Relaxed structures: GeSi5N8

A uniaxial stress strained GeSi5N8 along [110]. Positive strain is tensile. The atoms and the rest of the lattice relaxed, so that the only stress is the imposed one.

GeSi5N8 (I-4), -1% uniaxial strain along [110], relaxed in PBEsol (Quantum ESPRESSO):
{"group": "C2", "cell": {"a": 9.103, "b": 6.589, "c": 6.465, "beta": 134.72}, "sites": [["Ge", "2a", 0, 0.0003, 0], ["N", "4c", 0.0318, 0.4041, 0.3113], ["N", "4c", 0.0333, 0.8381, 0.2611], ["N", "4c", 0.22, 0.096, 0.7523], ["N", "4c", 0.2282, 0.1619, 0.1954], ["Si", "2b", 0, 0.2502, 0.5], ["Si", "4c", 0.1202, 0.623, 0.8707], ["Si", "4c", 0.2491, 0.8767, 0.6288]]}

GeSi5N8 (I-4), -2% uniaxial strain along [110], relaxed in PBEsol (Quantum ESPRESSO):
{"group": "C2", "cell": {"a": 9.011, "b": 6.631, "c": 6.427, "beta": 134.44}, "sites": [["Ge", "2a", 0, 0.0005, 0], ["N", "4c", 0.0309, 0.4044, 0.3101], ["N", "4c", 0.0329, 0.838, 0.2606], ["N", "4c", 0.2199, 0.0957, 0.7518], ["N", "4c", 0.2285, 0.162, 0.1967], ["Si", "2b", 0, 0.2504, 0.5], ["Si", "4c", 0.1193, 0.6229, 0.8706], ["Si", "4c", 0.2483, 0.8766, 0.6288]]}

GeSi5N8 (I-4), -3% uniaxial strain along [110], relaxed in PBEsol (Quantum ESPRESSO):
{"group": "C2", "cell": {"a": 8.919, "b": 6.674, "c": 6.391, "beta": 134.17}, "sites": [["Ge", "2a", 0, 0.0007, 0], ["N", "4c", 0.0299, 0.4046, 0.3088], ["N", "4c", 0.0325, 0.8379, 0.2602], ["N", "4c", 0.2198, 0.0956, 0.7514], ["N", "4c", 0.2289, 0.162, 0.1982], ["Si", "2b", 0, 0.2506, 0.5], ["Si", "4c", 0.1184, 0.6228, 0.8703], ["Si", "4c", 0.2476, 0.8764, 0.6289]]}

GeSi5N8 (I-4), -3% uniaxial strain along [110], other dimensions held, relaxed in PBEsol (Quantum ESPRESSO):
{"group": "C2", "cell": {"a": 8.919, "b": 6.548, "c": 6.405, "beta": 134.13}, "sites": [["Ge", "2a", 0, 0.0008, 0], ["N", "4c", 0.0299, 0.4029, 0.3077], ["N", "4c", 0.0325, 0.8394, 0.261], ["N", "4c", 0.2207, 0.0972, 0.7523], ["N", "4c", 0.2299, 0.1606, 0.1992], ["Si", "2b", 0, 0.2508, 0.5], ["Si", "4c", 0.1196, 0.6226, 0.8721], ["Si", "4c", 0.2472, 0.8765, 0.6274]]}
